Relaxed structures: Co

The amount of Ni in Co was varied, by putting it in place of one Co atom in cells of 27, 16 and 8 atoms. In each cell the atoms and the lattice relaxed.

Ni substituting for Co in Co (Fm-3m), 3.7% Ni, spin-polarized, relaxed in PBEsol (VASP):
{"group": "Fm-3m", "cell": {"a": 10.385}, "sites": [["Co", "24e", 0, 0, 0.3333], ["Co", "32f", 0.1666, 0.1666, 0.3334], ["Co", "48h", 0, 0.167, 0.167], ["Ni", "4a", 0, 0, 0]]}

Ni substituting for Co in Co (Fm-3m), 6.25% Ni, spin-polarized, relaxed in PBEsol (VASP):
{"group": "Im-3m", "cell": {"a": 6.922}, "sites": [["Co", "6b", 0, 0, 0.5], ["Co", "24h", 0, 0.2503, 0.2503], ["Ni", "2a", 0, 0, 0]]}

Ni substituting for Co in Co (Fm-3m), 12.5% Ni, spin-polarized, relaxed in PBEsol (VASP):
{"group": "Fm-3m", "cell": {"a": 6.924}, "sites": [["Co", "4b", 0, 0, 0.5], ["Co", "24d", 0, 0.25, 0.25], ["Ni", "4a", 0, 0, 0]]}
